Relaxed structures: Ti2WAgAl8

In Ti2WAgAl8, one Al atom in 16 (next to 8 Al and 4 W) was replaced by Ge or Cd. All runs used one cell of 24 atoms, in which the atoms and the lattice relaxed.

Ti2WAgAl8 (P4mm), spin-polarized, relaxed in r2SCAN (VASP):
{"group": "P4mm", "cell": {"a": 4.017, "c": 11.527}, "sites": [["Ag", "1a", 0, 0, 0.9968], ["Al", "1a", 0, 0, 0.3376], ["Al", "1a", 0, 0, 0.6661], ["Al", "2c", 0, 0.5, 0.1624], ["Al", "2c", 0, 0.5, 0.5061], ["Al", "2c", 0, 0.5, 0.8317], ["Ti", "1b", 0.5, 0.5, 0.3333], ["Ti", "1b", 0.5, 0.5, 0.9969], ["W", "1b", 0.5, 0.5, 0.6687]]}

Ti2WAgAl8 (P4mm), spin-polarized, relaxed in PBEsol (GPAW):
{"group": "P4mm", "cell": {"a": 4.014, "c": 11.489}, "sites": [["Ag", "1a", 0, 0, 0.9968], ["Al", "1a", 0, 0, 0.3368], ["Al", "1a", 0, 0, 0.6669], ["Al", "2c", 0, 0.5, 0.1616], ["Al", "2c", 0, 0.5, 0.5063], ["Al", "2c", 0, 0.5, 0.8324], ["Ti", "1b", 0.5, 0.5, 0.3328], ["Ti", "1b", 0.5, 0.5, 0.9969], ["W", "1b", 0.5, 0.5, 0.6691]]}

Ge substituting for Al (next to 8 Al and 4 W) in Ti2WAgAl8 (P4mm), 1 in 16, spin-polarized, relaxed in r2SCAN (VASP):
{"group": "I4mm", "cell": {"a": 5.702, "c": 22.845}, "sites": [["Ag", "2a", 0, 0, 0.4978], ["Ag", "2a", 0, 0, 0.9986], ["Al", "2a", 0, 0, 0.1694], ["Al", "2a", 0, 0, 0.6695], ["Al", "2a", 0, 0, 0.8328], ["Al", "8c", 0.2495, 0.2495, 0.4152], ["Al", "8c", 0.2497, 0.2497, 0.5813], ["Al", "8c", 0.2498, 0.2498, 0.2535], ["Ge", "2a", 0, 0, 0.332], ["Ti", "4b", 0, 0.5, 0.1676], ["Ti", "4b", 0, 0.5, 0.4978], ["W", "4b", 0, 0.5, 0.3345]]}

Ge substituting for Al (next to 8 Al and 4 W) in Ti2WAgAl8 (P4mm), 1 in 16, spin-polarized, relaxed in PBEsol (GPAW):
{"group": "I4mm", "cell": {"a": 5.698, "c": 22.801}, "sites": [["Ag", "2a", 0, 0, 0.4979], ["Ag", "2a", 0, 0, 0.9985], ["Al", "2a", 0, 0, 0.1688], ["Al", "2a", 0, 0, 0.6688], ["Al", "2a", 0, 0, 0.8332], ["Al", "8c", 0.2494, 0.2494, 0.4159], ["Al", "8c", 0.2496, 0.2496, 0.2533], ["Al", "8c", 0.2497, 0.2497, 0.5809], ["Ge", "2a", 0, 0, 0.3325], ["Ti", "4b", 0, 0.5, 0.1673], ["Ti", "4b", 0, 0.5, 0.4979], ["W", "4b", 0, 0.5, 0.3348]]}

Cd substituting for Al (next to 8 Al and 4 W) in Ti2WAgAl8 (P4mm), 1 in 16, spin-polarized, relaxed in r2SCAN (VASP):
{"group": "I4mm", "cell": {"a": 5.714, "c": 23.056}, "sites": [["Ag", "2a", 0, 0, 0.4973], ["Ag", "2a", 0, 0, 0.9999], ["Al", "2a", 0, 0, 0.1685], ["Al", "2a", 0, 0, 0.6677], ["Al", "2a", 0, 0, 0.8334], ["Al", "8c", 0.2429, 0.2429, 0.7521], ["Al", "8c", 0.2445, 0.2445, 0.9169], ["Al", "8c", 0.2497, 0.2497, 0.5811], ["Cd", "2a", 0, 0, 0.3334], ["Ti", "4b", 0, 0.5, 0.1666], ["Ti", "4b", 0, 0.5, 0.4989], ["W", "4b", 0, 0.5, 0.3341]]}

Cd substituting for Al (next to 8 Al and 4 W) in Ti2WAgAl8 (P4mm), 1 in 16, spin-polarized, relaxed in PBEsol (GPAW):
{"group": "I4mm", "cell": {"a": 5.707, "c": 22.972}, "sites": [["Ag", "2a", 0, 0, 0.4975], ["Ag", "2a", 0, 0, 0.9996], ["Al", "2a", 0, 0, 0.1681], ["Al", "2a", 0, 0, 0.6675], ["Al", "2a", 0, 0, 0.8337], ["Al", "8c", 0.2444, 0.2444, 0.7522], ["Al", "8c", 0.2459, 0.2459, 0.9172], ["Al", "8c", 0.2498, 0.2498, 0.5808], ["Cd", "2a", 0, 0, 0.3335], ["Ti", "4b", 0, 0.5, 0.1664], ["Ti", "4b", 0, 0.5, 0.4988], ["W", "4b", 0, 0.5, 0.3344]]}
